Relaxed structures: Nb2CN

Superlattices of Nb2CN and Ta2CN were built with (001) interfaces. Each has n planes of Nb and then n of Ta, and n was varied. Indices refer to the conventional cell of the ordered crystal (Pmm2). On the hexagonal axes of the simpler crystal in which C and N aren't told apart, (001) is of the type {10-10}. Each stands free: its atoms and lattice relaxed, so the two kinds of layer share one in-plane lattice. The two pure crystals are given unstrained, in the same structure.

TaNbCN (Pmm2), 2 + 2 superlattice, relaxed in PBE:
{"group": "Pmm2", "cell": {"a": 2.875, "b": 3.009, "c": 10.394}, "sites": [["C", "1a", 0, 0, 0.0838], ["C", "1a", 0, 0, 0.5805], ["N", "1b", 0, 0.5, 0.3343], ["N", "1b", 0, 0.5, 0.8349], ["Nb", "1c", 0.5, 0, 0.9176], ["Nb", "1d", 0.5, 0.5, 0.6658], ["Ta", "1c", 0.5, 0, 0.418], ["Ta", "1d", 0.5, 0.5, 0.1652]]}

TaNbCN (Pmm2), 3 + 3 superlattice, relaxed in PBE:
{"group": "Pmm2", "cell": {"a": 2.875, "b": 3.01, "c": 15.589}, "sites": [["C", "1a", 0, 0, 0.0559], ["C", "1a", 0, 0, 0.388], ["C", "1a", 0, 0, 0.7212], ["N", "1b", 0, 0.5, 0.2231], ["N", "1b", 0, 0.5, 0.555], ["N", "1b", 0, 0.5, 0.8901], ["Nb", "1c", 0.5, 0, 0.6114], ["Nb", "1c", 0.5, 0, 0.9452], ["Nb", "1d", 0.5, 0.5, 0.7775], ["Ta", "1c", 0.5, 0, 0.2787], ["Ta", "1d", 0.5, 0.5, 0.1105], ["Ta", "1d", 0.5, 0.5, 0.4435]]}

TaNbCN (Pmm2), 4 + 4 superlattice, relaxed in PBE:
{"group": "Pmm2", "cell": {"a": 2.875, "b": 3.009, "c": 20.799}, "sites": [["C", "1a", 0, 0, 0.042], ["C", "1a", 0, 0, 0.291], ["C", "1a", 0, 0, 0.5401], ["C", "1a", 0, 0, 0.791], ["N", "1b", 0, 0.5, 0.1673], ["N", "1b", 0, 0.5, 0.417], ["N", "1b", 0, 0.5, 0.6672], ["N", "1b", 0, 0.5, 0.9176], ["Nb", "1c", 0.5, 0, 0.7087], ["Nb", "1c", 0.5, 0, 0.9591], ["Nb", "1d", 0.5, 0.5, 0.5826], ["Nb", "1d", 0.5, 0.5, 0.8332], ["Ta", "1c", 0.5, 0, 0.2091], ["Ta", "1c", 0.5, 0, 0.4587], ["Ta", "1d", 0.5, 0.5, 0.0829], ["Ta", "1d", 0.5, 0.5, 0.3324]]}

Ta2CN (Pmm2), relaxed in PBE:
{"group": "Pmm2", "cell": {"a": 2.881, "b": 3.004, "c": 5.192}, "sites": [["C", "1a", 0, 0, 0.1642], ["N", "1b", 0, 0.5, 0.6688], ["Ta", "1c", 0.5, 0, 0.8363], ["Ta", "1d", 0.5, 0.5, 0.3306]]}
